Computed properties of Mg4SSeTe2 (I4/mmm)

Mg4SSeTe2 was built from Cd4SSeTe2 (P4/mmm; itself made from CdS by substitution) by replacing Cd by Mg, then rearranging the Se and Te atoms into a pattern of space group I4/mmm.

The geometry is from PBE (VASP, 370 eV cutoff) under symmetry constraints. Values from the machine-learned potential PET-OMAD-S follow a separate relaxation.

Computing times, on virtual CPUs of a shared server
Method | k-points | One run
PBE (VASP) | 4×4×4 | 1.7 min on 1 CPU
PET-OMAD-S | n/a | under 1 s on 1 CPU
One run is the wall time to compute the 16-atom cell from scratch, at fixed geometry with those k-points, plus any analysis of its bands, orbitals and charges, which differs between methods.

Spin-orbit coupling is left out of the properties listed below, though the crystal holds Te. The formation energy's elemental references include the S8 molecule.

Property | PBE | PET-OMAD-S
Band gap (eV) | 0.95 | n/a
Formation energy (eV/atom) | −1.019 | −1.053
Volume per atom (Å³) | 23.19 | 22.42
Bulk modulus (GPa) | n/a | 55
Harmonic-mean electron mass (m_e) | 0.259 | n/a

In PBE the gap is indirect; the valence edge is mainly Te p; the conduction edge is mainly Mg s.

At 0 K, PET-OMAD-S finds it unstable, with imaginary vibration at the zone centre (down to 62i cm⁻¹).

The crystal is tetragonal (I4/mmm). Its primitive cell in fractional coordinates:
a, b, c = 5.699, 5.699, 12.113 Å; α, β, γ = 103.61°, 103.61°, 90°
S 0 0 0
S 0.5 0.5 0
Te 0.25 0.25 0.5
Te 0.75 0.75 0.5
Te 0.6253 0.1253 0.2507
Te 0.3747 0.8747 0.7493
Mg 0.3881 0.3881 0.7763
Mg 0.8881 0.8881 0.7763
Mg 0 0.5 0
Mg 0.5 0 0
Mg 0.1119 0.1119 0.2237
Mg 0.6119 0.6119 0.2237
Mg 0.2323 0.7323 0.4645
Mg 0.7677 0.2677 0.5355
Se 0.1151 0.6151 0.2302
Se 0.8849 0.3849 0.7698